Relaxed structures: La4BiAs2Te

In La4BiAs2Te, a fraction x of the As atoms was replaced by Sb. Every composition used one cell of 16 atoms with 4 of these sites, and the atoms and the lattice relaxed.

La8Bi2SbAs3Te2 (P-1), relaxed in PBEsol (VASP):
{"group": "P-1", "cell": {"a": 8.953, "b": 8.956, "c": 8.957, "alpha": 60.13, "beta": 60.13, "gamma": 60.11}, "sites": [["As", "1a", 0, 0, 0], ["As", "1c", 0, 0.5, 0], ["As", "1h", 0.5, 0.5, 0.5], ["Bi", "1f", 0.5, 0, 0.5], ["Bi", "1g", 0, 0.5, 0.5], ["La", "2i", 0.2428, 0.2571, 0.7566], ["La", "2i", 0.2442, 0.2597, 0.2406], ["La", "2i", 0.245, 0.7414, 0.7586], ["La", "2i", 0.2518, 0.7477, 0.2483], ["Sb", "1e", 0.5, 0.5, 0], ["Te", "1b", 0, 0, 0.5], ["Te", "1d", 0.5, 0, 0]]}

La4BiSbAsTe (P-1), relaxed in PBEsol (VASP):
{"group": "P-1", "cell": {"a": 8.99, "b": 9.012, "c": 9.02, "alpha": 60.21, "beta": 60.15, "gamma": 60.15}, "sites": [["As", "1b", 0, 0, 0.5], ["As", "1f", 0.5, 0, 0.5], ["Bi", "1e", 0.5, 0.5, 0], ["Bi", "1g", 0, 0.5, 0.5], ["La", "2i", 0.2425, 0.7571, 0.2575], ["La", "2i", 0.2505, 0.2348, 0.2661], ["La", "2i", 0.2505, 0.7643, 0.7357], ["La", "2i", 0.258, 0.242, 0.7413], ["Sb", "1a", 0, 0, 0], ["Sb", "1h", 0.5, 0.5, 0.5], ["Te", "1c", 0, 0.5, 0], ["Te", "1d", 0.5, 0, 0]]}

La8Bi2Sb3AsTe2 (P-1), relaxed in PBEsol (VASP):
{"group": "P-1", "cell": {"a": 9.074, "b": 9.079, "c": 9.083, "alpha": 90.03, "beta": 119.97, "gamma": 119.95}, "sites": [["As", "1b", 0, 0, 0.5], ["Bi", "1e", 0.5, 0.5, 0], ["Bi", "1h", 0.5, 0.5, 0.5], ["La", "2i", 0.001, 0.242, 0.259], ["La", "2i", 0.0032, 0.7593, 0.2593], ["La", "2i", 0.4827, 0.2402, 0.7391], ["La", "2i", 0.5, 0.7514, 0.7481], ["Sb", "1a", 0, 0, 0], ["Sb", "1f", 0.5, 0, 0.5], ["Sb", "1g", 0, 0.5, 0.5], ["Te", "1c", 0, 0.5, 0], ["Te", "1d", 0.5, 0, 0]]}

La4BiSb2Te (P-1), relaxed in PBEsol (VASP):
{"group": "P-1", "cell": {"a": 9.133, "b": 9.135, "c": 9.136, "alpha": 60.08, "beta": 60.05, "gamma": 60.04}, "sites": [["Bi", "1f", 0.5, 0, 0.5], ["Bi", "1g", 0, 0.5, 0.5], ["La", "2i", 0.2521, 0.2479, 0.7513], ["La", "2i", 0.253, 0.7481, 0.7518], ["La", "2i", 0.2538, 0.7496, 0.2462], ["La", "2i", 0.2548, 0.2501, 0.2464], ["Sb", "1a", 0, 0, 0], ["Sb", "1d", 0.5, 0, 0], ["Sb", "1e", 0.5, 0.5, 0], ["Sb", "1h", 0.5, 0.5, 0.5], ["Te", "1b", 0, 0, 0.5], ["Te", "1c", 0, 0.5, 0]]}
